Relaxed structures: Ti2CN

The amount of Sn in Ti2CN was varied, by putting it in place of one Ti atom (site 1 of 4) in cells of 32 and 16 atoms. In each cell the atoms and the lattice relaxed.

Ti2CN (Cmmm), relaxed in r2SCAN (VASP):
{"group": "Cmmm", "cell": {"a": 6.069, "b": 12.143, "c": 4.269}, "sites": [["C", "4f", 0.25, 0.25, 0.5], ["C", "4i", 0, 0.3768, 0], ["N", "4h", 0.2469, 0, 0.5], ["N", "4i", 0, 0.124, 0], ["Ti", "4e", 0.25, 0.25, 0], ["Ti", "4g", 0.2467, 0.5, 0], ["Ti", "4j", 0, 0.1274, 0.5], ["Ti", "4j", 0, 0.3739, 0.5]]}

Ti2CN (Cmmm), relaxed in PBE (VASP):
{"group": "Cmmm", "cell": {"a": 6.078, "b": 12.161, "c": 4.275}, "sites": [["C", "4f", 0.25, 0.25, 0.5], ["C", "4i", 0, 0.3766, 0], ["N", "4h", 0.2473, 0, 0.5], ["N", "4i", 0, 0.1241, 0], ["Ti", "4e", 0.25, 0.25, 0], ["Ti", "4g", 0.247, 0.5, 0], ["Ti", "4j", 0, 0.1273, 0.5], ["Ti", "4j", 0, 0.3741, 0.5]]}

Sn substituting for Ti (site 1 of 4) in Ti2CN (Cmmm), 6.25% Sn, relaxed in r2SCAN (VASP):
32
Lattice="3.0505 -6.1144 0 6.1018 0.0004 4.3013 -6.1018 -0.0004 4.3013" pbc="T T T"
Ti 0.019 -4.546 2.133
C 1.524 -3.052 2.144
Ti 3.03 -4.54 2.194
C 4.576 -3.062 2.151
Ti -0.018 -1.573 2.19
Ti 3.071 -1.569 2.165
N -1.516 0 2.153
N 1.486 0.001 2.198
Ti 1.532 -6.106 4.301
N -3.075 -4.599 4.301
C 0.037 -4.568 4.301
N 3.051 -4.601 4.301
C 6.104 -4.602 4.301
Ti -1.508 -3.051 4.301
Ti 4.572 -3.067 4.301
Ti 7.624 -3.074 4.301
Ti 1.539 -3.037 4.301
C -3.015 -1.553 4.301
N -0.003 -1.517 4.301
C 3.051 -1.506 4.301
N 6.081 -1.514 4.301
Sn -4.542 -0.001 4.301
Ti 1.552 -0.002 4.301
Ti 4.513 -0.005 4.301
Ti 3.03 -4.54 6.409
Ti -0.018 -1.573 6.413
Ti 3.071 -1.569 6.437
N -1.516 0 6.449
N 1.486 0.001 6.405
Ti 0.019 -4.546 6.47
C 1.524 -3.052 6.459
C 4.576 -3.062 6.451

Sn substituting for Ti (site 1 of 4) in Ti2CN (Cmmm), 6.25% Sn, relaxed in PBE (VASP):
32
Lattice="3.0563 -6.1251 0 6.1144 0.0009 4.3107 -6.1144 -0.0009 4.3107" pbc="T T T"
Ti 0.02 -4.555 2.136
C 1.527 -3.057 2.149
Ti 3.035 -4.549 2.198
C 4.585 -3.068 2.156
Ti -0.02 -1.575 2.195
Ti 3.078 -1.571 2.171
N -1.521 0 2.158
N 1.489 0.001 2.21
Ti 1.542 -6.117 4.311
N -3.088 -4.601 4.311
C 0.042 -4.571 4.311
N 3.057 -4.606 4.311
C 6.115 -4.607 4.311
Ti -1.511 -3.056 4.311
Ti 4.579 -3.073 4.311
Ti 7.636 -3.079 4.311
Ti 1.542 -3.042 4.311
C -3.017 -1.561 4.311
N -0.002 -1.522 4.311
C 3.057 -1.511 4.311
N 6.087 -1.523 4.311
Sn -4.546 -0.002 4.311
Ti 1.555 -0.002 4.311
Ti 4.522 -0.004 4.311
Ti 3.035 -4.549 6.423
Ti -0.02 -1.575 6.427
N 1.489 0.001 6.412
Ti 0.02 -4.555 6.485
C 1.527 -3.057 6.473
C 4.585 -3.068 6.465
Ti 3.078 -1.571 6.45
N -1.521 0 6.464

Sn substituting for Ti (site 1 of 4) in Ti2CN (Cmmm), 12.5% Sn, relaxed in r2SCAN (VASP):
16
Lattice="0 0 -4.3069 -6.1557 0 0 3.0779 6.1793 0" pbc="T T T"
N -4.683 0 -2.153
N -1.541 0 -2.153
Ti -3.031 1.619 -2.153
Ti -0.039 1.612 -2.153
C -4.614 3.08 -2.153
C -1.536 3.099 -2.153
Ti -3.117 4.568 -2.153
Ti 0.047 4.56 -2.153
Sn -4.577 0 0
Ti -1.59 0 0
N -0.028 1.532 0
C -3.043 1.57 0
Ti -4.595 3.091 0
Ti -1.517 3.088 0
N -3.106 4.647 0
C 0.035 4.609 0

Sn substituting for Ti (site 1 of 4) in Ti2CN (Cmmm), 12.5% Sn, relaxed in PBE (VASP):
16
Lattice="0 0 -4.3167 -6.1744 0 0 3.0872 6.1965 0" pbc="T T T"
N -4.699 0 -2.158
N -1.548 0 -2.158
Ti -3.037 1.625 -2.158
Ti -0.042 1.616 -2.158
C -4.628 3.086 -2.158
C -1.541 3.11 -2.158
Ti -3.13 4.58 -2.158
Ti 0.05 4.572 -2.158
Sn -4.583 0 0
Ti -1.59 0 0
N -0.035 1.545 0
C -3.047 1.582 0
Ti -4.611 3.099 0
Ti -1.524 3.098 0
C 0.04 4.615 0
N -3.122 4.652 0
